Relaxed structures: Y3O

In Y3O, one O atom in 8 was replaced by F, P or Cl. All runs used one cell of 32 atoms, in which the atoms and the lattice relaxed.

Y3O (R-3c), relaxed in BEEF-vdW (VASP):
{"group": "R-3c", "cell": {"a": 6.199, "c": 16.874}, "sites": [["O", "6b", 0, 0, 0], ["Y", "18e", 0, 0.3498, 0.25]]}

F substituting for O in Y3O (R-3c), 1 in 8, relaxed in r2SCAN (VASP):
{"group": "R-3", "cell": {"a": 12.439, "c": 16.866}, "sites": [["F", "3b", 0, 0, 0.5], ["O", "3a", 0, 0, 0], ["O", "9d", 0, 0.5, 0.5], ["O", "9e", 0, 0.5, 0], ["Y", "18f", 0.0013, 0.8252, 0.7493], ["Y", "18f", 0.0013, 0.6757, 0.2484], ["Y", "18f", 0.0087, 0.836, 0.4134], ["Y", "18f", 0.0116, 0.1678, 0.9168]]}

F substituting for O in Y3O (R-3c), 1 in 8, relaxed in PBEsol (Quantum ESPRESSO):
{"group": "R-3", "cell": {"a": 12.256, "c": 16.628}, "sites": [["F", "3b", 0, 0, 0.5], ["O", "3a", 0, 0, 0], ["O", "9d", 0, 0.5, 0.5], ["O", "9e", 0, 0.5, 0], ["Y", "18f", 0.0012, 0.8258, 0.7493], ["Y", "18f", 0.0013, 0.6753, 0.2484], ["Y", "18f", 0.0074, 0.8349, 0.4136], ["Y", "18f", 0.0108, 0.1678, 0.9169]]}

F substituting for O in Y3O (R-3c), 1 in 8, relaxed in BEEF-vdW (VASP):
{"group": "R-3", "cell": {"a": 12.441, "c": 16.904}, "sites": [["F", "3b", 0, 0, 0.5], ["O", "3a", 0, 0, 0], ["O", "9d", 0, 0.5, 0.5], ["O", "9e", 0, 0.5, 0], ["Y", "18f", 0.0012, 0.6743, 0.2484], ["Y", "18f", 0.0012, 0.8266, 0.7494], ["Y", "18f", 0.007, 0.8343, 0.4135], ["Y", "18f", 0.0101, 0.1678, 0.9169]]}

P substituting for O in Y3O (R-3c), 1 in 8, relaxed in r2SCAN (VASP):
{"group": "R-3", "cell": {"a": 12.511, "c": 17.121}, "sites": [["O", "3a", 0, 0, 0], ["O", "9d", 0, 0.5, 0.5], ["O", "9e", 0, 0.5, 0], ["P", "3b", 0, 0, 0.5], ["Y", "18f", 0.0001, 0.3249, 0.7533], ["Y", "18f", 0.0019, 0.8248, 0.7538], ["Y", "18f", 0.0071, 0.8285, 0.4079], ["Y", "18f", 0.0104, 0.1672, 0.918]]}

P substituting for O in Y3O (R-3c), 1 in 8, relaxed in PBEsol (Quantum ESPRESSO):
{"group": "R-3", "cell": {"a": 12.32, "c": 16.867}, "sites": [["O", "3a", 0, 0, 0], ["O", "9d", 0, 0.5, 0.5], ["O", "9e", 0, 0.5, 0], ["P", "3b", 0, 0, 0.5], ["Y", "18f", 0.0016, 0.675, 0.2469], ["Y", "18f", 0.0017, 0.8251, 0.7531], ["Y", "18f", 0.0043, 0.8263, 0.4081], ["Y", "18f", 0.0115, 0.1678, 0.9177]]}

P substituting for O in Y3O (R-3c), 1 in 8, relaxed in BEEF-vdW (VASP):
{"group": "R-3", "cell": {"a": 12.5, "c": 17.132}, "sites": [["O", "3a", 0, 0, 0], ["O", "9d", 0, 0.5, 0.5], ["O", "9e", 0, 0.5, 0], ["P", "3b", 0, 0, 0.5], ["Y", "18f", 0.0008, 0.6739, 0.2471], ["Y", "18f", 0.0018, 0.8261, 0.7533], ["Y", "18f", 0.0049, 0.8272, 0.4085], ["Y", "18f", 0.0099, 0.1674, 0.9178]]}

Cl substituting for O in Y3O (R-3c), 1 in 8, relaxed in r2SCAN (VASP):
{"group": "R-3", "cell": {"a": 12.504, "c": 17.052}, "sites": [["Cl", "3b", 0, 0, 0.5], ["O", "3a", 0, 0, 0], ["O", "9d", 0, 0.5, 0.5], ["O", "9e", 0, 0.5, 0], ["Y", "18f", 0, 0.326, 0.7535], ["Y", "18f", 0.0024, 0.8259, 0.7516], ["Y", "18f", 0.0089, 0.8297, 0.4084], ["Y", "18f", 0.0109, 0.1674, 0.9176]]}

Cl substituting for O in Y3O (R-3c), 1 in 8, relaxed in PBEsol (Quantum ESPRESSO):
{"group": "R-3", "cell": {"a": 12.314, "c": 16.791}, "sites": [["Cl", "3b", 0, 0, 0.5], ["O", "3a", 0, 0, 0], ["O", "9d", 0, 0.5, 0.5], ["O", "9e", 0, 0.5, 0], ["Y", "18f", 0.0009, 0.674, 0.2467], ["Y", "18f", 0.002, 0.8261, 0.7512], ["Y", "18f", 0.0065, 0.8283, 0.409], ["Y", "18f", 0.0112, 0.1676, 0.9175]]}

Cl substituting for O in Y3O (R-3c), 1 in 8, relaxed in BEEF-vdW (VASP):
{"group": "R-3", "cell": {"a": 12.505, "c": 17.079}, "sites": [["Cl", "3b", 0, 0, 0.5], ["O", "3a", 0, 0, 0], ["O", "9d", 0, 0.5, 0.5], ["O", "9e", 0, 0.5, 0], ["Y", "18f", 0.0005, 0.6728, 0.2465], ["Y", "18f", 0.0023, 0.8274, 0.7513], ["Y", "18f", 0.0068, 0.8277, 0.4084], ["Y", "18f", 0.0102, 0.1676, 0.9176]]}
